Relaxed structures: Mg2ZnO3

In Mg2ZnO3, one Zn atom in 4 was replaced by Ga or Bi. All runs used one cell of 24 atoms, in which the atoms and the lattice relaxed.

Ga substituting for Zn in Mg2ZnO3 (P-3m1), 1 in 4, spin-polarized, relaxed in r2SCAN (VASP):
{"group": "P-3m1", "cell": {"a": 6.015, "c": 7.365}, "sites": [["Ga", "1a", 0, 0, 0], ["Mg", "2d", "1/3", "2/3", 0.6638], ["Mg", "6i", 0.1673, 0.3346, 0.3359], ["O", "1b", 0, 0, 0.5], ["O", "2d", "1/3", "2/3", 0.1735], ["O", "3f", 0, 0.5, 0.5], ["O", "6i", 0.1665, 0.3329, 0.826], ["Zn", "3e", 0, 0.5, 0]]}

Ga substituting for Zn in Mg2ZnO3 (P-3m1), 1 in 4, spin-polarized, relaxed in PBE (VASP):
{"group": "P-3m1", "cell": {"a": 6.093, "c": 7.455}, "sites": [["Ga", "1a", 0, 0, 0], ["Mg", "2d", "1/3", "2/3", 0.6641], ["Mg", "6i", 0.1674, 0.3347, 0.336], ["O", "1b", 0, 0, 0.5], ["O", "2d", "1/3", "2/3", 0.1741], ["O", "3f", 0, 0.5, 0.5], ["O", "6i", 0.1658, 0.3316, 0.8262], ["Zn", "3e", 0, 0.5, 0]]}

Bi substituting for Zn in Mg2ZnO3 (P-3m1), 1 in 4, relaxed in r2SCAN (VASP):
{"group": "P-3m1", "cell": {"a": 6.098, "c": 7.648}, "sites": [["Bi", "1a", 0, 0, 0], ["Mg", "2d", "1/3", "2/3", 0.6592], ["Mg", "6i", 0.1686, 0.3372, 0.3434], ["O", "1b", 0, 0, 0.5], ["O", "2d", "1/3", "2/3", 0.1702], ["O", "3f", 0, 0.5, 0.5], ["O", "6i", 0.1719, 0.3437, 0.8054], ["Zn", "3e", 0, 0.5, 0]]}

Bi substituting for Zn in Mg2ZnO3 (P-3m1), 1 in 4, relaxed in PBE (VASP):
{"group": "P-3m1", "cell": {"a": 6.18, "c": 7.726}, "sites": [["Bi", "1a", 0, 0, 0], ["Mg", "2d", "1/3", "2/3", 0.6606], ["Mg", "6i", 0.1687, 0.3373, 0.3434], ["O", "1b", 0, 0, 0.5], ["O", "2d", "1/3", "2/3", 0.1708], ["O", "3f", 0, 0.5, 0.5], ["O", "6i", 0.1711, 0.3423, 0.8061], ["Zn", "3e", 0, 0.5, 0]]}
